Relaxed structures: LaTa2Sn2

Superlattices of LaTa2Sn2 and LaFe2Sn2 were built with (110) interfaces. Each has n planes of Ta and then n of Fe, and n was varied. Indices refer to the conventional cell of the ordered crystal (I4/mmm). Each stands free: its atoms and lattice relaxed, so the two kinds of layer share one in-plane lattice. The two pure crystals are given unstrained, in the same structure.

LaTaFeSn2 (Cmme), 1 + 1 superlattice, spin-polarized, unstable to distortion according to a learned potential, relaxed in PBEsol (VASP):
{"group": "Cmme", "cell": {"a": 5.92, "b": 12.522, "c": 5.995}, "sites": [["Fe", "4b", 0.25, 0, 0.5], ["La", "4g", 0, 0.25, 0.766], ["Sn", "8m", 0, 0.1345, 0.274], ["Ta", "4a", 0.25, 0, 0]]}

LaTaFeSn2 (Cmmm), 2 + 2 superlattice, spin-polarized, unstable to distortion according to a learned potential, relaxed in PBEsol (VASP):
{"group": "Cmmm", "cell": {"a": 5.933, "b": 12.811, "c": 11.778}, "sites": [["Fe", "8m", 0.25, 0.25, 0.3558], ["La", "2b", 0, 0.5, 0], ["La", "2c", 0, 0.5, 0.5], ["La", "4k", 0, 0, 0.2589], ["Sn", "4i", 0, 0.1064, 0], ["Sn", "4j", 0, 0.1445, 0.5], ["Sn", "8n", 0, 0.3887, 0.2569], ["Ta", "8m", 0.25, 0.25, 0.1256]]}

LaFe2Sn2 (I4/mmm), spin-polarized, unstable to distortion according to a learned potential, relaxed in r2SCAN (VASP):
{"group": "I4/mmm", "cell": {"a": 4.315, "c": 11.868}, "sites": [["Fe", "4d", 0, 0.5, 0.25], ["La", "2a", 0, 0, 0], ["Sn", "4e", 0, 0, 0.3781]]}

LaFe2Sn2 (I4/mmm), spin-polarized, unstable to distortion according to a learned potential, relaxed in PBEsol (VASP):
{"group": "I4/mmm", "cell": {"a": 4.264, "c": 11.529}, "sites": [["Fe", "4d", 0, 0.5, 0.25], ["La", "2a", 0, 0, 0], ["Sn", "4e", 0, 0, 0.3756]]}
